Relaxed structures: GeBiSbTe4

Biaxial strain was applied to a sheet of GeBiSbTe4 in its plane. Positive strain is tensile. Only the atoms relaxed in the strained cells.

A sheet of GeBiSbTe4, -0.5% biaxial strain in its plane, relaxed in PBEsol (VASP):
7
Lattice="4.2044 0 0 -2.1022 3.6411 0 0 0 24.1081" pbc="T T F"
Te 0 0 6.495
Sb 0 2.427 8.208
Te 2.102 1.214 10.193
Bi 0 0 12.303
Te 0 2.427 14.137
Ge 2.102 1.214 16.184
Te 0 0 17.581

A sheet of GeBiSbTe4, +0.5% biaxial strain in its plane, relaxed in PBEsol (VASP):
7
Lattice="4.2467 0 0 -2.1233 3.6777 0 0 0 24.1081" pbc="T T F"
Te 0 0 6.549
Sb 0 2.452 8.242
Te 2.123 1.226 10.208
Bi 0 0 12.3
Te 0 2.452 14.113
Ge 2.123 1.226 16.155
Te 0 0 17.534

A sheet of GeBiSbTe4, +1% biaxial strain in its plane, relaxed in PBEsol (VASP):
7
Lattice="4.2678 0 0 -2.1339 3.696 0 0 0 24.1081" pbc="T T F"
Te 0 0 6.577
Sb 0 2.464 8.26
Te 2.134 1.232 10.217
Bi 0 0 12.3
Te 0 2.464 14.101
Ge 2.134 1.232 16.138
Te 0 0 17.509
